Relaxed structures from a DFT study of interstitial P in GeAsSe (Pnna)

They can include metastable forms and reference structures, such as a clean host or a free molecule. Learned potentials proposed many of the starting structures, and made any amorphous part.

A periodic cell (As32Ge32PSe32, charge +3), relaxed in r2SCAN+rVV10:
97
Lattice="10.1717 10.1885 0 10.1717 -10.1885 0 10.1717 0 -11.9088" pbc="T T T"
Se 12.343 1.554 -10.715
Se 25.888 -1.684 -10.609
Se 15.651 -1.603 -10.64
Se 20.732 -1.582 -10.611
Se 17.522 1.599 -10.57
Se 27.631 1.552 -10.636
Se 20.719 8.509 -10.602
Se 22.48 1.644 -10.505
As 14.892 -5.996 -10.352
As 19.948 -5.965 -10.42
As 18.206 -4.218 -10.403
As 23.303 -4.21 -10.401
As 14.874 4.219 -10.446
As 13.133 -4.264 -10.324
As 20.183 4.02 -10.18
As 18.434 5.735 -9.974
Ge 11.471 -0.005 -9.181
Ge 16.55 -0.017 -9.141
Ge 21.626 -0.033 -9.073
Ge 26.765 -0.048 -9.145
Ge 13.751 2.518 -9.054
Ge 18.861 -7.638 -8.99
Ge 19.308 -2.561 -8.967
Ge 24.42 -2.571 -8.956
Ge 14.242 -2.544 -8.966
Ge 24.003 2.532 -8.891
Ge 16.557 -5.08 -8.776
Ge 21.613 -5.1 -8.818
Ge 18.898 2.436 -8.825
Ge 19.432 7.667 -8.807
Ge 16.379 4.951 -8.656
Ge 21.777 5.062 -8.592
As 13.135 -0.852 -7.563
As 9.828 0.901 -7.569
As 14.866 0.901 -7.586
As 18.175 -0.934 -7.512
As 23.344 -0.898 -7.52
As 8.082 -0.844 -7.482
As 25.11 0.825 -7.53
As 19.96 0.764 -7.417
Se 12.376 3.481 -7.373
Se 17.46 -6.692 -7.312
Se 15.646 -3.482 -7.292
Se 20.738 -3.508 -7.31
Se 10.617 -3.526 -7.151
Se 17.484 3.488 -7.194
Se 15.636 6.659 -7.249
Se 22.718 3.496 -7.122
Se 18.219 -3.291 -4.765
Se 9.836 3.478 -4.825
Se 13.06 -3.51 -4.694
Se 15.006 -6.651 -4.632
Se 7.957 -3.492 -4.599
Se 19.989 3.526 -4.63
Se 14.769 3.611 -4.634
As 15.585 -0.726 -4.527
As 17.334 1.05 -4.511
Se 12.915 6.724 -4.528
As 10.533 -0.89 -4.401
As 20.699 -0.816 -4.4
As 7.162 0.76 -4.41
As 12.246 0.884 -4.447
As 5.398 -0.955 -4.324
As 22.501 0.874 -4.35
Ge 8.853 5.107 -3.495
Ge 13.935 -5.089 -3.202
Ge 8.883 -5.087 -3.128
Ge 16.687 -2.408 -3.147
Ge 13.916 5.153 -3.068
Ge 11.235 -7.602 -2.969
Ge 11.676 -2.547 -2.995
Ge 6.072 2.398 -2.967
Ge 11.142 2.552 -3.025
Ge 16.22 2.649 -3.009
Ge 6.562 -2.574 -2.907
Ge 19.013 0.209 -2.91
Ge 11.568 7.76 -2.872
Ge 8.867 -0.039 -2.787
Ge 13.94 0.071 -2.848
Ge 3.76 -0.034 -2.7
P 10.48 5.852 -1.886
As 7.208 4.39 -1.795
As 15.615 -4.082 -1.691
As 12.33 -5.937 -1.539
As 10.574 -4.196 -1.549
As 12.171 4.232 -1.505
As 17.367 4.226 -1.528
As 15.62 5.973 -1.47
Se 13.142 -1.59 -1.373
Se 17.901 -1.255 -1.401
Se 9.691 1.666 -1.367
Se 14.779 1.704 -1.355
Se 9.779 -8.52 -1.324
Se 7.985 -1.598 -1.264
Se 2.806 -1.585 -1.17
Se 4.671 1.602 -1.236
As 8.423 6.277 -0.514

A periodic cell (As32Ge32PSe32, charge -2, atomic moments summing to 0.6 μB), relaxed in r2SCAN+rVV10:
97
Lattice="10.1717 10.1885 0 10.1717 -10.1885 0 10.1717 0 -11.9088" pbc="T T T"
Se 21.754 -7.477 -11.098
Se 20.661 -1.553 -10.582
Se 25.772 -1.637 -10.586
Se 22.54 1.587 -10.568
Se 27.558 1.558 -10.649
As 19.656 -5.683 -10.549
Se 17.369 1.563 -10.461
Se 20.773 8.526 -10.477
As 23.298 -4.316 -10.382
Se 15.523 -1.529 -10.396
P 12.895 1.056 -10.442
As 14.84 -5.943 -10.29
As 13.107 -4.183 -10.264
As 17.963 -3.942 -10.313
As 14.832 4.109 -10.259
As 19.922 4.216 -10.324
As 18.172 5.961 -10.329
Ge 18.919 -7.602 -9.086
Ge 21.614 0.002 -9.086
Ge 26.716 -0.022 -9.127
Ge 11.514 -0.066 -8.959
Ge 21.481 -5.149 -8.943
Ge 24.331 -2.595 -8.943
Ge 19.266 -2.481 -8.873
Ge 16.487 0.021 -8.888
Ge 23.944 2.541 -8.894
Ge 18.838 2.56 -8.875
Ge 19.276 7.611 -8.878
Ge 13.791 2.41 -8.788
Ge 16.508 -5.062 -8.691
Ge 14.164 -2.562 -8.727
Ge 16.501 5.074 -8.722
Ge 21.589 5.083 -8.71
As 8.035 -0.864 -7.495
As 23.293 -0.886 -7.505
As 9.763 0.889 -7.498
As 19.989 0.922 -7.456
As 25.054 0.852 -7.504
As 18.251 -0.825 -7.381
Se 12.13 3.416 -7.397
Se 17.473 -6.713 -7.342
Se 20.699 -3.549 -7.322
Se 15.592 6.688 -7.253
Se 10.477 -3.56 -7.192
As 13.087 -0.929 -7.249
As 14.869 0.858 -7.21
Se 22.505 3.48 -7.238
Se 17.479 3.555 -7.196
Se 15.6 -3.552 -7.121
Se 14.977 -6.66 -4.761
Se 13.134 -3.341 -4.767
Se 8.026 -3.519 -4.575
Se 18.159 -3.492 -4.639
Se 9.778 3.533 -4.637
Se 14.872 3.546 -4.64
Se 19.969 3.493 -4.573
Se 13.049 6.696 -4.622
As 10.55 -0.77 -4.518
As 17.343 0.874 -4.456
As 5.486 -0.889 -4.387
As 15.616 -0.89 -4.413
As 20.736 -0.889 -4.447
As 7.208 0.88 -4.423
As 12.298 0.947 -4.438
As 22.48 0.864 -4.422
Ge 13.948 -5.047 -3.349
Ge 11.595 -2.544 -3.065
Ge 8.873 5.114 -3.136
Ge 13.981 5.127 -3.127
Ge 8.938 -5.098 -3.048
Ge 16.727 -2.541 -2.979
Ge 6.119 2.58 -3.024
Ge 11.209 2.594 -2.981
Ge 16.292 2.557 -2.992
Ge 11.633 7.663 -2.967
Ge 11.236 -7.676 -2.941
Ge 6.605 -2.534 -2.942
Ge 19.033 0.013 -2.891
Ge 3.805 0.006 -2.807
Ge 8.911 0.027 -2.846
Ge 13.939 0.019 -2.833
As 12.422 -5.964 -1.618
As 15.575 -4.217 -1.634
As 7.171 4.253 -1.559
As 10.643 -4.269 -1.464
As 5.481 -4.193 -1.518
As 17.37 4.219 -1.518
As 12.293 4.26 -1.531
As 10.541 5.998 -1.532
Se 13.018 -1.564 -1.366
Se 18.16 -1.568 -1.353
Se 9.816 -8.701 -1.321
Se 2.877 -1.563 -1.302
Se 8.008 -1.535 -1.301
Se 4.708 1.629 -1.344
Se 9.793 1.617 -1.327
Se 14.864 1.605 -1.335

A periodic cell (As32Ge32PSe32, atomic moments summing to 0.6 μB), relaxed in r2SCAN+rVV10:
97
Lattice="10.1717 10.1885 0 10.1717 -10.1885 0 10.1717 0 -11.9088" pbc="T T T"
Se 21.97 -7.342 -11.236
Se 25.806 -1.6 -10.597
Se 22.556 1.586 -10.583
Se 27.594 1.62 -10.634
Se 20.796 8.563 -10.57
Se 20.696 -1.597 -10.531
P 12.996 1.142 -10.461
Se 17.413 1.57 -10.483
Se 15.635 -1.58 -10.417
As 14.873 -5.939 -10.284
As 19.795 -5.762 -10.338
As 23.335 -4.283 -10.319
As 13.137 -4.183 -10.29
As 19.955 4.222 -10.334
As 18.219 5.98 -10.342
As 18.043 -4.031 -10.227
As 14.906 4.175 -10.244
Ge 11.543 -0.023 -9.089
Ge 21.644 0.011 -9.083
Ge 26.725 0.013 -9.134
Ge 18.841 -7.584 -8.997
Ge 24.395 -2.553 -8.923
Ge 16.558 0.01 -8.922
Ge 23.947 2.549 -8.906
Ge 18.86 2.576 -8.88
Ge 19.33 7.657 -8.93
Ge 21.596 -5.08 -8.763
Ge 14.197 -2.552 -8.774
Ge 19.313 -2.501 -8.807
Ge 13.903 2.463 -8.775
Ge 16.571 5.13 -8.702
Ge 21.617 5.102 -8.728
Ge 16.49 -5.063 -8.635
As 9.833 0.954 -7.589
As 23.325 -0.864 -7.496
As 8.092 -0.807 -7.545
As 20.019 0.941 -7.461
As 25.074 0.878 -7.504
As 13.093 -0.887 -7.352
As 18.288 -0.812 -7.366
Se 17.48 -6.694 -7.253
As 14.928 0.84 -7.256
Se 12.246 3.407 -7.336
Se 10.527 -3.502 -7.236
Se 20.751 -3.505 -7.201
Se 22.524 3.501 -7.248
Se 17.503 3.571 -7.195
Se 15.664 6.746 -7.239
Se 15.582 -3.523 -7.103
Se 14.973 -6.689 -4.738
Se 13.079 -3.445 -4.698
Se 19.93 3.483 -4.682
Se 7.982 -3.504 -4.622
Se 18.163 -3.516 -4.619
Se 9.808 3.489 -4.603
Se 14.861 3.493 -4.628
Se 13.08 6.677 -4.608
As 5.484 -0.886 -4.385
As 10.549 -0.869 -4.379
As 15.614 -0.915 -4.38
As 20.733 -0.936 -4.432
As 7.244 0.847 -4.4
As 17.341 0.844 -4.45
As 22.473 0.82 -4.449
As 12.294 0.877 -4.376
Ge 14.063 -5.065 -3.301
Ge 8.883 -5.117 -3.159
Ge 11.171 -7.706 -3.056
Ge 8.906 5.095 -3.125
Ge 13.977 5.082 -3.123
Ge 11.663 -2.556 -2.985
Ge 16.749 -2.557 -2.954
Ge 16.292 2.528 -2.983
Ge 6.159 2.555 -3.01
Ge 11.664 7.638 -2.951
Ge 6.576 -2.552 -2.949
Ge 19.031 -0.021 -2.883
Ge 11.211 2.542 -2.925
Ge 3.804 0.011 -2.808
Ge 8.892 -0.005 -2.761
Ge 13.964 -0.007 -2.78
As 12.346 -5.988 -1.75
As 10.584 -4.259 -1.575
As 15.631 -4.243 -1.574
As 7.221 4.215 -1.539
As 12.307 4.227 -1.506
As 17.387 4.208 -1.546
As 10.564 5.978 -1.514
As 15.649 5.964 -1.528
Se 19.948 1.531 -1.375
Se 4.721 1.634 -1.352
Se 2.899 -1.559 -1.297
Se 7.978 -1.596 -1.276
Se 13.054 -1.606 -1.301
Se 18.169 -1.576 -1.323
Se 9.786 1.591 -1.264
Se 14.886 1.585 -1.3

A periodic cell (As32Ge32PSe32, charge +2, atomic moments summing to 0.6 μB), relaxed in r2SCAN+rVV10:
97
Lattice="10.1717 10.1885 0 10.1717 -10.1885 0 10.1717 0 -11.9088" pbc="T T T"
Se 15.645 -1.578 -10.634
Se 20.755 -1.58 -10.607
Se 12.347 1.561 -10.644
Se 27.657 1.558 -10.586
Se 25.889 -1.663 -10.533
Se 17.499 1.631 -10.548
Se 22.525 1.641 -10.547
Se 20.697 8.512 -10.524
As 19.977 -5.975 -10.373
As 18.239 -4.224 -10.381
As 23.334 -4.216 -10.356
As 14.899 -5.969 -10.344
As 13.134 -4.243 -10.325
As 14.912 4.223 -10.339
As 20.04 4.189 -10.171
As 18.27 5.874 -9.946
Ge 11.468 0.004 -9.108
Ge 16.556 -0.006 -9.125
Ge 21.65 -0.002 -9.097
Ge 26.767 -0.02 -9.077
Ge 14.245 -2.531 -8.956
Ge 19.333 -2.549 -8.958
Ge 13.766 2.52 -8.988
Ge 18.876 -7.628 -8.932
Ge 24.411 -2.565 -8.893
Ge 23.994 2.551 -8.904
Ge 16.57 -5.069 -8.763
Ge 21.642 -5.09 -8.775
Ge 18.879 2.5 -8.822
Ge 19.392 7.664 -8.716
Ge 21.731 5.105 -8.613
Ge 16.408 4.979 -8.536
As 13.146 -0.864 -7.518
As 18.213 -0.902 -7.516
As 23.331 -0.861 -7.494
As 19.987 0.814 -7.454
As 9.829 0.916 -7.498
As 14.879 0.885 -7.543
As 25.089 0.868 -7.497
As 8.074 -0.817 -7.403
Se 17.461 -6.667 -7.274
Se 15.664 -3.463 -7.286
Se 20.75 -3.489 -7.285
Se 12.397 3.502 -7.309
Se 22.659 3.503 -7.17
Se 15.582 6.676 -7.151
Se 10.679 -3.475 -7.113
Se 17.475 3.436 -7.117
Se 9.846 3.444 -4.789
Se 18.228 -3.374 -4.735
Se 14.846 3.541 -4.654
Se 14.939 -6.705 -4.603
Se 8.001 -3.497 -4.614
Se 13.122 -3.495 -4.635
Se 20.025 3.521 -4.63
Se 13.079 6.712 -4.648
As 15.614 -0.784 -4.496
As 20.783 -0.807 -4.462
As 17.386 0.975 -4.49
As 10.576 -0.882 -4.384
As 7.218 0.846 -4.379
As 12.307 0.874 -4.429
As 22.562 0.913 -4.365
As 5.471 -0.889 -4.338
Ge 8.857 5.047 -3.412
Ge 8.927 -5.082 -3.135
Ge 13.999 -5.096 -3.149
Ge 16.692 -2.505 -3.138
Ge 13.995 5.136 -3.141
Ge 11.272 -7.596 -2.959
Ge 11.71 -2.533 -2.964
Ge 11.2 2.551 -3.019
Ge 16.292 2.611 -3.005
Ge 11.702 7.736 -3.02
Ge 6.606 -2.545 -2.935
Ge 19.111 0.159 -2.924
Ge 6.159 2.515 -2.924
Ge 8.907 -0.005 -2.783
Ge 13.983 0.044 -2.817
Ge 3.833 0.008 -2.714
P 10.592 5.903 -2.014
As 15.695 -4.15 -1.614
As 7.312 4.343 -1.619
As 12.237 4.282 -1.564
As 12.348 -5.931 -1.512
As 10.595 -4.188 -1.537
As 17.411 4.232 -1.543
As 15.663 5.977 -1.519
Se 17.94 -1.295 -1.417
Se 9.823 -8.555 -1.319
Se 2.855 -1.599 -1.253
Se 8.022 -1.586 -1.276
Se 13.142 -1.567 -1.319
Se 9.786 1.651 -1.335
Se 14.869 1.664 -1.338
Se 4.75 1.604 -1.225
As 8.788 6.647 -0.465

A periodic cell (As16Ge16PSe16, charge -3), relaxed in r2SCAN+rVV10:
49
Lattice="10.1717 0 0 0 10.1885 0 0 0 11.9088" pbc="T T T"
Se 6.549 7.615 1.034
As 4.592 4.35 1.291
Se 0.345 8.681 1.304
As 8.418 5.558 1.39
Se 2.214 1.504 1.507
As 2.864 6.072 1.53
P 4.925 9.123 1.52
Se 7.136 1.57 1.563
As 10.079 3.794 1.687
Ge 6.393 5.132 2.799
Ge 9.026 7.534 2.778
Ge 3.915 7.707 3.039
Ge 1.234 10.134 2.971
Ge 6.146 0.052 3.143
Ge 3.864 2.536 3.056
Ge 8.641 2.467 3.167
Ge 1.372 5.05 3.209
As 7.934 9.091 4.413
As 9.642 0.724 4.54
Se 5.519 6.65 4.451
Se 7.195 3.65 4.614
Se 0.279 6.655 4.562
As 2.787 9.168 4.641
Se 2.37 3.587 4.719
As 4.515 0.769 4.879
As 5.572 9.508 7.231
Se 4.738 3.599 7.321
Se 2.833 6.607 7.257
As 7.285 1.089 7.408
Se 9.74 3.687 7.351
As 2.067 1.018 7.458
Se 7.887 6.824 7.451
As 0.388 9.373 7.475
Ge 3.863 0.092 8.875
Ge 3.829 5.156 8.872
Ge 8.799 5.233 8.899
Ge 1.497 7.707 8.893
Ge 8.859 0.072 9.034
Ge 6.17 2.645 8.958
Ge 0.993 2.66 8.957
Ge 6.326 7.827 9.1
As 2.048 4.323 10.409
As 0.37 6.117 10.411
Se 3.034 8.663 10.438
Se 4.706 1.593 10.517
As 7.209 4.263 10.524
Se 9.793 1.633 10.58
As 5.408 5.931 10.629
Se 7.928 8.845 10.656

A periodic cell (As32Ge32PSe32, charge +1), relaxed in r2SCAN+rVV10:
97
Lattice="10.1717 10.1885 0 10.1717 -10.1885 0 10.1717 0 -11.9088" pbc="T T T"
P 21.306 -3.332 -11.46
Se 20.152 -1.409 -10.749
Se 22.474 1.478 -10.666
Se 25.855 -1.752 -10.633
Se 27.633 1.471 -10.611
Se 20.73 8.496 -10.565
Se 15.657 -1.687 -10.535
Se 12.389 1.492 -10.506
Se 17.467 1.458 -10.505
As 19.948 -6.051 -10.355
As 23.503 -4.541 -10.354
As 25.011 4.111 -10.375
As 23.288 5.882 -10.351
As 18.162 -4.369 -10.332
As 19.966 4.107 -10.334
As 18.22 5.851 -10.309
As 15.062 3.908 -10.211
Ge 21.619 -0.141 -9.195
Ge 26.721 -0.128 -9.145
Ge 24.46 -2.73 -8.98
Ge 11.446 -0.112 -9.05
Ge 16.515 -0.101 -9.007
Ge 23.895 2.418 -8.989
Ge 18.859 -7.757 -8.928
Ge 14.223 -2.662 -8.896
Ge 19.12 -2.664 -8.858
Ge 18.907 2.436 -8.877
Ge 19.316 7.54 -8.904
Ge 21.678 -5.24 -8.808
Ge 13.776 2.399 -8.793
Ge 16.488 -5.244 -8.731
Ge 21.625 5.007 -8.742
Ge 16.629 4.955 -8.642
As 23.283 -1.053 -7.611
As 24.999 0.731 -7.593
Se 20.854 -3.455 -7.455
As 8.012 -0.983 -7.495
As 13.108 -1.014 -7.451
As 20.023 0.723 -7.52
As 9.752 0.764 -7.477
As 18.182 -0.952 -7.383
As 14.849 0.729 -7.386
Se 17.392 -6.847 -7.266
Se 22.527 3.381 -7.291
Se 10.557 -3.597 -7.235
Se 15.625 -3.63 -7.234
Se 12.338 3.424 -7.191
Se 17.582 3.403 -7.151
Se 15.638 6.572 -7.23
Se 7.93 -3.515 -4.669
Se 13.123 -3.489 -4.656
Se 9.78 3.533 -4.672
Se 14.902 3.528 -4.653
Se 14.859 -6.672 -4.633
Se 18.165 -3.481 -4.608
Se 20.047 3.615 -4.571
Se 13.023 6.689 -4.623
As 10.582 -0.801 -4.518
As 12.335 0.956 -4.48
As 5.395 -0.85 -4.417
As 15.696 -0.858 -4.4
As 7.16 0.88 -4.448
As 17.425 0.896 -4.363
As 20.715 -0.859 -4.333
As 22.444 0.901 -4.347
Ge 13.945 5.089 -3.157
Ge 8.749 -5.085 -3.137
Ge 14.006 -5.066 -3.132
Ge 11.742 -2.39 -3.075
Ge 8.89 5.098 -3.143
Ge 6.495 -2.535 -3.026
Ge 6.113 2.56 -2.98
Ge 11.203 2.575 -3.024
Ge 16.291 2.578 -2.967
Ge 11.212 -7.608 -2.885
Ge 16.765 -2.519 -2.935
Ge 8.88 0.018 -2.897
Ge 13.988 0.054 -2.862
Ge 11.65 7.65 -2.926
Ge 3.776 0.026 -2.761
Ge 19.062 0.031 -2.729
As 10.631 -4.096 -1.703
As 15.581 6.018 -1.551
As 12.344 -5.914 -1.481
As 15.67 -4.213 -1.526
As 7.228 4.211 -1.537
As 12.291 4.207 -1.546
As 17.32 4.263 -1.486
As 10.55 5.959 -1.524
Se 7.935 -1.563 -1.408
Se 9.776 1.591 -1.378
Se 2.899 -1.579 -1.271
Se 18.163 -1.571 -1.255
Se 13.063 -1.494 -1.323
Se 4.695 1.636 -1.292
Se 14.86 1.627 -1.33
Se 9.768 -8.536 -1.244

A periodic cell (As32Ge32PSe32, charge +1), relaxed in r2SCAN+rVV10:
97
Lattice="10.1717 10.1885 0 10.1717 -10.1885 0 10.1717 0 -11.9088" pbc="T T T"
Se 25.868 -1.559 -10.66
Se 27.635 1.627 -10.703
Se 15.634 -1.614 -10.571
Se 20.691 -1.544 -10.646
Se 12.381 1.545 -10.595
Se 17.413 1.609 -10.581
Se 22.509 1.624 -10.646
Se 20.733 8.56 -10.642
As 14.866 -5.948 -10.401
As 13.117 -4.202 -10.385
As 23.385 -4.203 -10.394
As 18.15 -4.082 -10.383
As 19.953 4.21 -10.392
As 18.205 5.952 -10.391
As 14.914 4.19 -10.34
As 19.984 -5.725 -10.163
Ge 26.735 0.053 -9.171
Ge 11.473 -0.062 -9.128
Ge 16.525 0.01 -9.093
Ge 21.633 0.03 -9.147
Ge 18.888 -7.681 -9.037
Ge 24.463 -2.491 -8.985
Ge 23.922 2.582 -8.985
Ge 19.302 7.637 -8.977
Ge 14.206 -2.565 -8.913
Ge 19.3 -2.449 -8.949
Ge 13.765 2.543 -8.928
Ge 18.859 2.566 -8.937
Ge 16.519 -5.067 -8.784
Ge 21.61 5.107 -8.788
Ge 21.806 -4.93 -8.671
Ge 16.574 5.097 -8.742
As 8.054 -0.844 -7.564
As 23.331 -0.834 -7.56
As 9.814 0.881 -7.565
As 25.057 0.93 -7.579
As 13.115 -0.895 -7.483
As 18.216 -0.82 -7.486
As 14.848 0.869 -7.496
As 19.979 0.91 -7.523
Se 17.573 -6.628 -7.357
Se 10.529 -3.496 -7.29
Se 20.735 -3.385 -7.27
Se 12.356 3.533 -7.267
Se 22.519 3.52 -7.302
Se 15.662 6.728 -7.299
Se 15.598 -3.538 -7.241
Se 17.503 3.538 -7.239
Se 18.087 -3.62 -4.716
Se 7.929 -3.508 -4.723
Se 9.789 3.439 -4.681
Se 14.839 3.39 -4.685
Se 13.002 6.563 -4.747
Se 14.752 -6.745 -4.638
As 5.428 -0.9 -4.629
As 7.185 0.858 -4.598
As 20.687 -1.008 -4.507
As 22.407 0.773 -4.504
Se 12.78 -3.744 -4.439
As 15.572 -0.945 -4.414
As 12.239 0.768 -4.361
As 17.343 0.782 -4.418
Se 20.109 3.57 -4.404
As 10.501 -0.98 -4.319
Ge 8.856 5.024 -3.196
Ge 13.908 5.002 -3.233
Ge 8.774 -4.991 -3.105
Ge 16.663 -2.674 -3.059
Ge 6.447 -2.535 -3.121
Ge 6.11 2.475 -3.097
Ge 11.63 7.543 -3.07
Ge 13.875 -5.262 -3.008
Ge 3.797 -0.1 -2.969
Ge 11.158 2.483 -2.978
Ge 16.261 2.486 -2.998
Ge 11.262 -7.902 -2.859
Ge 19.024 -0.201 -2.885
Ge 8.761 0.028 -2.875
Ge 11.536 -2.588 -2.771
Ge 13.935 -0.074 -2.769
As 15.535 5.989 -1.661
As 15.619 -4.304 -1.564
As 7.182 4.121 -1.607
As 12.268 4.168 -1.583
As 17.269 4.239 -1.582
As 10.525 5.92 -1.603
P 9.934 -3.727 -1.48
Se 18.105 -1.773 -1.397
Se 2.917 -1.68 -1.45
Se 7.595 -1.37 -1.392
Se 4.827 1.37 -1.424
As 12.681 -6.624 -1.287
Se 20.034 1.184 -1.288
Se 14.862 1.543 -1.313
Se 9.681 1.585 -1.345
Se 13.055 -1.639 -1.218
As 10.374 -5.856 -0.74

A periodic cell (As16Ge16PSe16, charge +1), relaxed in r2SCAN+rVV10:
49
Lattice="10.1717 0 0 0 10.1885 0 0 0 11.9088" pbc="T T T"
Se 0.361 8.541 1.305
Se 5.424 8.557 1.3
Se 2.149 1.587 1.371
Se 7.17 1.615 1.409
As 9.785 4.166 1.593
As 3.013 5.797 1.627
As 8.028 5.887 1.589
As 4.792 4.102 1.833
Ge 1.252 10.119 2.816
Ge 6.309 10.129 2.842
Ge 8.686 2.5 3.025
Ge 4.041 7.576 2.966
Ge 9.118 7.598 2.962
Ge 3.546 2.434 3.114
Ge 1.263 5.035 3.208
Ge 6.47 5.091 3.34
As 9.749 0.796 4.426
As 2.86 9.164 4.42
As 7.995 9.244 4.41
As 4.623 0.729 4.49
Se 0.352 6.666 4.65
Se 2.132 3.457 4.736
Se 5.476 6.751 4.696
Se 7.399 3.496 4.774
Se 2.897 6.881 7.112
Se 4.777 3.472 7.169
Se 9.58 3.566 7.186
Se 7.925 6.807 7.342
As 2.002 0.819 7.369
As 0.249 9.242 7.49
As 7.248 0.903 7.562
As 5.449 9.402 7.551
Ge 3.871 5.222 8.448
Ge 0.808 2.446 8.717
Ge 8.788 5.155 8.777
Ge 6.178 2.636 8.906
Ge 1.477 7.653 8.889
Ge 3.656 0.052 9.037
Ge 6.441 7.691 9.043
Ge 8.845 10.151 9.188
As 2.064 4.229 9.762
As 0.414 5.939 10.325
As 7.134 4.306 10.429
As 5.252 5.885 10.372
Se 9.784 1.634 10.588
Se 4.684 1.655 10.607
Se 2.817 8.667 10.58
Se 7.924 8.61 10.697
P 3.648 3.624 11.417

A periodic cell (As16Ge16PSe16, charge +3), relaxed in r2SCAN+rVV10:
49
Lattice="10.1717 0 0 0 10.1885 0 0 0 11.9088" pbc="T T T"
As 6.472 5.767 0.324
Se 2.153 1.567 1.212
Se 0.479 8.446 1.241
Se 5.471 8.54 1.311
Se 7.28 1.551 1.374
As 9.836 4.089 1.638
As 3.047 5.943 1.552
As 4.881 4.298 1.748
P 8.223 5.718 2.035
Ge 1.305 10.126 2.718
Ge 6.44 10.091 2.831
Ge 3.664 2.327 2.888
Ge 4.085 7.598 3.029
Ge 9.292 7.602 2.986
Ge 8.705 2.424 3.07
Ge 1.404 5.012 3.156
Ge 6.457 5.033 3.525
As 4.748 0.777 4.426
As 9.877 0.773 4.431
As 8.118 9.215 4.412
As 2.938 9.277 4.381
Se 2.428 3.443 4.587
Se 0.465 6.573 4.658
Se 7.363 3.344 4.833
Se 5.509 6.761 4.778
Se 2.69 6.611 7.09
Se 8.153 6.762 7.138
Se 4.765 3.391 7.263
Se 9.855 3.491 7.345
As 5.577 9.566 7.367
As 7.403 1.045 7.548
As 0.447 9.38 7.533
As 2.183 0.969 7.561
Ge 3.615 5.02 8.514
Ge 9.071 5.244 8.686
Ge 6.663 7.825 8.658
Ge 1.544 7.682 8.905
Ge 6.123 2.526 9.027
Ge 3.892 0.067 9.087
Ge 1.056 2.554 9.072
Ge 8.969 0.031 9.18
As 5.316 6.187 9.835
As 7.109 4.533 10.093
As 2.173 4.302 10.381
As 0.442 6.057 10.392
Se 3.128 8.507 10.482
Se 7.903 8.59 10.536
Se 4.758 1.595 10.703
Se 9.804 1.604 10.727

A periodic cell (As32Ge32PSe32, charge +3), relaxed in r2SCAN+rVV10:
97
Lattice="10.1717 10.1885 0 10.1717 -10.1885 0 10.1717 0 -11.9088" pbc="T T T"
As 16.59 5.768 -11.637
Se 12.335 1.587 -10.71
Se 20.685 8.548 -10.684
Se 15.665 -1.639 -10.614
Se 20.791 -1.615 -10.601
Se 25.783 -1.58 -10.578
Se 27.615 1.577 -10.639
Se 22.484 1.65 -10.557
Se 17.444 1.602 -10.506
As 14.886 -5.993 -10.365
As 19.972 -5.976 -10.42
As 13.129 -4.259 -10.375
As 18.236 -4.214 -10.385
As 23.345 -4.131 -10.374
As 19.971 4.137 -10.22
As 14.982 4.368 -10.172
P 18.34 5.759 -9.876
Ge 11.445 -0.023 -9.204
Ge 16.573 -0.084 -9.093
Ge 21.639 -0.001 -9.099
Ge 26.735 0.028 -9.107
Ge 18.865 -7.64 -8.99
Ge 14.233 -2.586 -8.96
Ge 13.788 2.38 -9.012
Ge 19.367 -2.579 -8.946
Ge 24.399 -2.512 -8.862
Ge 23.957 2.557 -8.915
Ge 19.349 7.698 -8.923
Ge 16.562 -5.095 -8.779
Ge 21.653 -5.105 -8.834
Ge 18.845 2.472 -8.794
Ge 21.692 5.094 -8.696
Ge 16.579 5.088 -8.398
As 13.087 -0.915 -7.573
As 9.824 0.895 -7.577
As 18.244 -0.945 -7.489
As 8.064 -0.832 -7.497
As 23.31 -0.825 -7.469
As 14.866 0.787 -7.513
As 25.081 0.899 -7.505
As 19.987 0.797 -7.437
Se 12.559 3.565 -7.372
Se 17.481 -6.692 -7.308
Se 10.53 -3.49 -7.257
Se 15.625 -3.53 -7.276
Se 20.805 -3.535 -7.295
Se 22.573 3.504 -7.21
Se 17.447 3.393 -7.066
Se 15.645 6.806 -7.125
Se 12.838 -3.546 -4.85
Se 18.254 -3.415 -4.823
Se 14.873 -6.762 -4.744
Se 9.783 3.542 -4.654
Se 7.977 -3.461 -4.606
As 15.653 -0.654 -4.599
Se 14.871 3.547 -4.625
Se 19.969 3.514 -4.59
Se 13.054 6.735 -4.574
As 10.512 -0.804 -4.396
As 7.214 0.884 -4.37
As 12.255 0.94 -4.425
As 17.469 1.013 -4.422
As 20.75 -0.86 -4.342
As 5.451 -0.839 -4.327
As 22.472 0.903 -4.336
Ge 13.713 -5.181 -3.443
Ge 16.754 -2.374 -3.298
Ge 9.043 5.281 -3.275
Ge 8.873 -5.063 -3.126
Ge 13.983 5.133 -3.118
Ge 11.623 -2.52 -3.05
Ge 6.027 2.511 -2.979
Ge 11.188 2.595 -2.952
Ge 16.303 2.612 -2.964
Ge 11.167 -7.64 -2.906
Ge 6.578 -2.51 -2.924
Ge 13.991 0.077 -2.896
Ge 11.689 7.701 -2.886
Ge 19.056 0.04 -2.787
Ge 8.881 0.045 -2.742
Ge 3.79 0.051 -2.715
As 15.42 -4.021 -2.104
As 7.059 4.516 -1.894
As 12.296 -5.908 -1.571
As 10.553 -4.151 -1.558
As 7.216 -5.928 -1.509
As 5.474 -4.182 -1.512
Se 13.18 -1.631 -1.476
As 12.308 4.244 -1.52
As 10.566 6.003 -1.497
Se 17.98 -1.59 -1.421
Se 7.99 -1.551 -1.261
Se 14.885 1.603 -1.334
Se 9.734 1.7 -1.293
Se 9.755 -8.591 -1.24
Se 2.92 -1.542 -1.216
Se 4.685 1.683 -1.229
